Cubic Ti2NbZn from first principles

Ti2NbZn was built from Ti2NbIn (Fm-3m) by replacing In by Zn.

The geometry is from r2SCAN (our DFT code, 500 eV cutoff) under symmetry constraints. Values from PBEsol (our DFT code) follow a separate relaxation.

Computing times, on virtual CPUs of a shared AMD EPYC server
Method | k-points | One run
r2SCAN (our DFT code) | 11×11×11 | 23 s on 1 CPU
PBEsol (our DFT code) | 11×11×11 | 13 s on 1 CPU
rMS-RPBEl (VASP) | 11×11×11 | not given
HSE06 (our DFT code) | 9×9×9 | 38 s on 4 CPUs
One run is the wall time to compute the 4-atom cell from scratch, at fixed geometry with those k-points, plus any analysis of its bands, orbitals and charges, which differs between methods.

The plasma energy is the unscreened one, from the bands' slopes on the Fermi surface, which was sampled on a fine grid of its own, and not on the k-mesh. It is not the plasmon's energy, which is shifted by transitions between bands. Among metals that have been measured, Drude fits to optical data mostly come within 10% of such values for simple and noble metals. They are up to about 40% lower for transition metals and their compounds, and lower still for strongly correlated ones. The resistivity is only the part that phonons cause in a perfect, ordered crystal, by the Boltzmann equation with harmonic phonons and no thermal expansion. In tests, half of 74 compounds measured 1.1 to 2 times r2SCAN's value, or 1.2 to 2.1 times PBEsol's, in part from their defects. A quarter measured more, carbides often several times as much, and a few about a third less than was computed. With a mean free path under about 3 nm a real metal's resistivity begins to saturate. That is left out, and may be why PBEsol puts titanium's and vanadium's about 25% high. Vanadium's is 60% high in r2SCAN, which makes its coupling too strong.

The crystal is cubic (Fm-3m). Its primitive cell in JSON:
{"lattice_angstrom": [[0.0, 3.1895, 3.1895], [3.1895, 0.0, 3.1895], [3.1895, 3.1895, 0.0]], "species": ["Ti", "Ti", "Nb", "Zn"], "fractional": [[0.25, 0.25, 0.25], [0.75, 0.75, 0.75], [0.0, 0.0, 0.0], [0.5, 0.5, 0.5]]}

Property | r2SCAN | PBEsol
Formation energy (eV/atom) | −0.056 | −0.064
Volume per atom (Å³) | 16.22 | 15.80
Resistivity from phonons at 300 K (mean over directions), in μΩ cm | 53.2 | 44.9
Drude plasma energy (mean over directions), in eV | 3.98 | 3.99

It has no band gap in r2SCAN, and the states at the Fermi level are mainly Ti d and Nb d. It has none in HSE06 either.

At 0 K, r2SCAN finds no imaginary vibration in a supercell of 256 atoms.